RbNaTl2Si2 (P4mm)

RbNaTl2Si2 was built from RbNaAl2Si2 (P4mm) by replacing Al by Tl.

How was it computed?
We optimised the atoms and lattice with plane-wave r2SCAN in VASP, keeping the symmetry. We then ran the hybrid HSE06 (VASP) on the result. For comparison we relaxed it with PBEsol (VASP) and the machine-learned potential PET-OMat-S.

Computing times, on virtual CPUs of a shared Intel Xeon server
Method | k-points | One run
r2SCAN (VASP) | 9×9×5 | not given
r2SCAN (GPAW) | 9×9×5 | 3.7 min on 6 CPUs
PBEsol (VASP) | 9×9×5 | not given
SCAN (GPAW) | 9×9×5 | 7 min on 2 CPUs
HSE06 (VASP) | 8×8×6 | not given
HSE12s (VASP) | 5×5×3 | not given
PET-OMat-S | n/a | under 1 s on 1 CPU
One run is the wall time to compute the 6-atom cell from scratch, at fixed geometry with those k-points, plus any analysis of its bands, orbitals and charges, which differs between methods. HSE06 (VASP) takes its exact exchange from every second k-point along each axis.

HSE06 tends to make a metal's bands too wide and its moments too large, so a GGA is often nearer to measurement. The density of states is a broadened average over interpolated bands, and can be 20% or more from the value at the Fermi level itself.

Where are the atoms?
The crystal is tetragonal (P4mm). Its primitive cell in extended XYZ format, in Å:
6
Lattice="4.6464 0 0 0 4.6464 0 0 0 8.3501" pbc="T T T"
Na 2.323 2.323 2.7
Tl 2.323 0 5.221
Tl 0 2.323 5.221
Si 0 0 3.473
Si 2.323 2.323 6.905
Rb 0 0 8.267

What is known of its stability?
At 0 K, PET-OMat-S finds no imaginary vibration in a supercell of 48 atoms. In r2SCAN it is unstable against its elements.

What does the calculation predict?
Property | Method and value
Formation energy (eV/atom) | r2SCAN gives 0.189, PBEsol gives 0.184, PET-OMat-S gives 0.212
Volume per atom (Å³) | r2SCAN gives 30.05, PBEsol gives 28.86, PET-OMat-S gives 31.16
Bulk modulus (GPa) | PET-OMat-S gives 16
Density of states at E_F (states/eV per atom) | r2SCAN gives 0.23, HSE06 gives 0.12, PBEsol gives 0.27

It has no band gap in r2SCAN. It has none in HSE06 either. With 12×12×6 k-points in place of 9×9×5, r2SCAN gives a density of states at E_F of 0.27 states/eV per atom.